Relaxed structures: Zn2SnTe2Se2

Hydrostatic pressure was applied to Zn2SnTe2Se2. The atoms and the lattice relaxed at each pressure.

Zn2SnTe2Se2 (P2), relaxed in LDA (GPAW):
{"group": "P2", "cell": {"a": 5.757, "b": 5.649, "c": 5.767, "beta": 91.94}, "sites": [["Se", "2e", 0.234, 0.7786, 0.2485], ["Sn", "1d", 0.5, 0.508, 0.5], ["Te", "2e", 0.2095, 0.2171, 0.7361], ["Zn", "1a", 0, 0.5154, 0], ["Zn", "1c", 0.5, 0.9852, 0]]}

Zn2SnTe2Se2 (P2), relaxed in N12 (VASP):
{"group": "P2", "cell": {"a": 5.819, "b": 5.811, "c": 5.904, "beta": 92.18}, "sites": [["Se", "2e", 0.2469, 0.2285, 0.2412], ["Sn", "1d", 0.5, 0.4914, 0.5], ["Te", "2e", 0.2636, 0.7755, 0.784], ["Zn", "1a", 0, 0.4853, 0], ["Zn", "1b", 0, 0.0152, 0.5]]}

Zn2SnTe2Se2 (P2), relaxed in HISS (our DFT code):
{"group": "P2", "cell": {"a": 5.802, "b": 5.837, "c": 5.934, "beta": 92.13}, "sites": [["Se", "2e", 0.2489, 0.2324, 0.2452], ["Sn", "1d", 0.5, 0.4922, 0.5], ["Te", "2e", 0.2631, 0.7713, 0.7797], ["Zn", "1a", 0, 0.4839, 0], ["Zn", "1b", 0, 0.0165, 0.5]]}

Zn2SnTe2Se2 (P2), at 2 GPa, relaxed in r2SCAN (our DFT code):
{"group": "P2", "cell": {"a": 5.783, "b": 5.73, "c": 5.837, "beta": 91.76}, "sites": [["Se", "2e", 0.2512, 0.2257, 0.2376], ["Sn", "1d", 0.5, 0.4923, 0.5], ["Te", "2e", 0.2628, 0.7787, 0.7859], ["Zn", "1a", 0, 0.4826, 0], ["Zn", "1b", 0, 0.0164, 0.5]]}

Zn2SnTe2Se2 (P2), at 2 GPa, relaxed in PBEsol (our DFT code):
{"group": "P2", "cell": {"a": 5.743, "b": 5.627, "c": 5.763, "beta": 91.68}, "sites": [["Se", "2e", 0.2312, 0.7815, 0.2534], ["Sn", "1d", 0.5, 0.5071, 0.5], ["Te", "2e", 0.2066, 0.2139, 0.7347], ["Zn", "1a", 0, 0.5182, 0], ["Zn", "1c", 0.5, 0.9841, 0]]}

Zn2SnTe2Se2 (P2), at 2 GPa, relaxed in LDA (GPAW):
{"group": "P2", "cell": {"a": 5.672, "b": 5.557, "c": 5.703, "beta": 91.58}, "sites": [["Se", "2e", 0.2296, 0.7824, 0.2526], ["Sn", "1d", 0.5, 0.5077, 0.5], ["Te", "2e", 0.2061, 0.2127, 0.7349], ["Zn", "1a", 0, 0.517, 0], ["Zn", "1c", 0.5, 0.9851, 0]]}

Zn2SnTe2Se2 (P2), at 2 GPa, relaxed in N12 (VASP):
{"group": "P2", "cell": {"a": 5.753, "b": 5.692, "c": 5.791, "beta": 91.79}, "sites": [["Se", "2e", 0.2519, 0.2236, 0.236], ["Sn", "1d", 0.5, 0.4926, 0.5], ["Te", "2e", 0.2641, 0.7809, 0.7887], ["Zn", "1a", 0, 0.4825, 0], ["Zn", "1b", 0, 0.0159, 0.5]]}

Zn2SnTe2Se2 (P2), at 2 GPa, relaxed in HSE06 (our DFT code):
{"group": "P2", "cell": {"a": 5.774, "b": 5.753, "c": 5.855, "beta": 91.84}, "sites": [["Se", "2e", 0.2536, 0.2265, 0.2389], ["Sn", "1d", 0.5, 0.493, 0.5], ["Te", "2e", 0.2647, 0.7774, 0.7852], ["Zn", "1a", 0, 0.4821, 0], ["Zn", "1b", 0, 0.017, 0.5]]}

Zn2SnTe2Se2 (P2), at 2 GPa, relaxed in HISS (our DFT code):
{"group": "P2", "cell": {"a": 5.746, "b": 5.727, "c": 5.832, "beta": 91.84}, "sites": [["Se", "2e", 0.2528, 0.228, 0.2403], ["Sn", "1d", 0.5, 0.4926, 0.5], ["Te", "2e", 0.2641, 0.7761, 0.7837], ["Zn", "1a", 0, 0.4824, 0], ["Zn", "1b", 0, 0.0168, 0.5]]}

Zn2SnTe2Se2 (P2), at 4 GPa, relaxed in r2SCAN (our DFT code):
{"group": "P2", "cell": {"a": 5.728, "b": 5.642, "c": 5.754, "beta": 91.52}, "sites": [["Se", "2e", 0.2546, 0.2223, 0.2338], ["Sn", "1d", 0.5, 0.4928, 0.5], ["Te", "2e", 0.2635, 0.7823, 0.789], ["Zn", "1a", 0, 0.481, 0], ["Zn", "1b", 0, 0.0169, 0.5]]}

Zn2SnTe2Se2 (P2), at 4 GPa, relaxed in PBEsol (our DFT code):
{"group": "P2", "cell": {"a": 5.665, "b": 5.545, "c": 5.704, "beta": 91.34}, "sites": [["Se", "2e", 0.2273, 0.7848, 0.2574], ["Sn", "1d", 0.5, 0.5066, 0.5], ["Te", "2e", 0.2035, 0.21, 0.7341], ["Zn", "1a", 0, 0.5201, 0], ["Zn", "1c", 0.5, 0.9837, 0]]}

Zn2SnTe2Se2 (P2), at 4 GPa, relaxed in LDA (GPAW):
{"group": "P2", "cell": {"a": 5.604, "b": 5.485, "c": 5.645, "beta": 91.28}, "sites": [["Se", "2e", 0.226, 0.7853, 0.2563], ["Sn", "1d", 0.5, 0.5074, 0.5], ["Te", "2e", 0.2035, 0.2093, 0.7341], ["Zn", "1a", 0, 0.5186, 0], ["Zn", "1c", 0.5, 0.9847, 0]]}

Zn2SnTe2Se2 (P2), at 4 GPa, relaxed in N12 (VASP):
{"group": "P2", "cell": {"a": 5.694, "b": 5.601, "c": 5.704, "beta": 91.44}, "sites": [["Se", "2e", 0.2558, 0.2199, 0.2317], ["Sn", "1d", 0.5, 0.493, 0.5], ["Te", "2e", 0.265, 0.7851, 0.7922], ["Zn", "1a", 0, 0.4809, 0], ["Zn", "1b", 0, 0.016, 0.5]]}

Zn2SnTe2Se2 (P2), at 4 GPa, relaxed in HSE06 (our DFT code):
{"group": "P2", "cell": {"a": 5.724, "b": 5.655, "c": 5.762, "beta": 91.57}, "sites": [["Se", "2e", 0.2575, 0.2226, 0.2347], ["Sn", "1d", 0.5, 0.4938, 0.5], ["Te", "2e", 0.2653, 0.7817, 0.7891], ["Zn", "1a", 0, 0.4802, 0], ["Zn", "1b", 0, 0.0175, 0.5]]}

Zn2SnTe2Se2 (P2), at 4 GPa, relaxed in HISS (our DFT code):
{"group": "P2", "cell": {"a": 5.698, "b": 5.639, "c": 5.748, "beta": 91.6}, "sites": [["Se", "2e", 0.256, 0.2245, 0.2364], ["Sn", "1d", 0.5, 0.493, 0.5], ["Te", "2e", 0.2648, 0.7799, 0.7869], ["Zn", "1a", 0, 0.4809, 0], ["Zn", "1b", 0, 0.0173, 0.5]]}

Zn2SnTe2Se2 (P2), at 6 GPa, relaxed in r2SCAN (our DFT code):
{"group": "P2", "cell": {"a": 5.678, "b": 5.57, "c": 5.685, "beta": 91.32}, "sites": [["Se", "2e", 0.2576, 0.2195, 0.2307], ["Sn", "1d", 0.5, 0.4933, 0.5], ["Te", "2e", 0.264, 0.7853, 0.7916], ["Zn", "1a", 0, 0.4794, 0], ["Zn", "1b", 0, 0.0176, 0.5]]}

Zn2SnTe2Se2 (P2), at 6 GPa, relaxed in PBEsol (our DFT code):
{"group": "P2", "cell": {"a": 5.602, "b": 5.479, "c": 5.648, "beta": 91.06}, "sites": [["Se", "2e", 0.2242, 0.7874, 0.2611], ["Sn", "1d", 0.5, 0.5059, 0.5], ["Te", "2e", 0.201, 0.2071, 0.7338], ["Zn", "1a", 0, 0.5222, 0], ["Zn", "1c", 0.5, 0.983, 0]]}

Zn2SnTe2Se2 (P2), at 6 GPa, relaxed in LDA (GPAW):
{"group": "P2", "cell": {"a": 5.547, "b": 5.427, "c": 5.591, "beta": 91.01}, "sites": [["Se", "2e", 0.223, 0.7876, 0.2596], ["Sn", "1d", 0.5, 0.5071, 0.5], ["Te", "2e", 0.2015, 0.2067, 0.7337], ["Zn", "1a", 0, 0.5202, 0], ["Zn", "1c", 0.5, 0.9841, 0]]}

Zn2SnTe2Se2 (P2), at 6 GPa, relaxed in N12 (VASP):
{"group": "P2", "cell": {"a": 5.633, "b": 5.528, "c": 5.64, "beta": 91.14}, "sites": [["Se", "2e", 0.2286, 0.783, 0.26], ["Sn", "1d", 0.5, 0.5055, 0.5], ["Te", "2e", 0.2044, 0.2114, 0.7352], ["Zn", "1a", 0, 0.5223, 0], ["Zn", "1c", 0.5, 0.9835, 0]]}

Zn2SnTe2Se2 (P2), at 6 GPa, relaxed in HSE06 (our DFT code):
{"group": "P2", "cell": {"a": 5.678, "b": 5.575, "c": 5.687, "beta": 91.34}, "sites": [["Se", "2e", 0.2609, 0.2193, 0.2311], ["Sn", "1d", 0.5, 0.4944, 0.5], ["Te", "2e", 0.2657, 0.7852, 0.7921], ["Zn", "1a", 0, 0.4783, 0], ["Zn", "1b", 0, 0.0182, 0.5]]}

Zn2SnTe2Se2 (P2), at 6 GPa, relaxed in HISS (our DFT code):
{"group": "P2", "cell": {"a": 5.653, "b": 5.568, "c": 5.678, "beta": 91.39}, "sites": [["Se", "2e", 0.2593, 0.2216, 0.2333], ["Sn", "1d", 0.5, 0.4939, 0.5], ["Te", "2e", 0.2649, 0.7829, 0.7898], ["Zn", "1a", 0, 0.4789, 0], ["Zn", "1b", 0, 0.0181, 0.5]]}
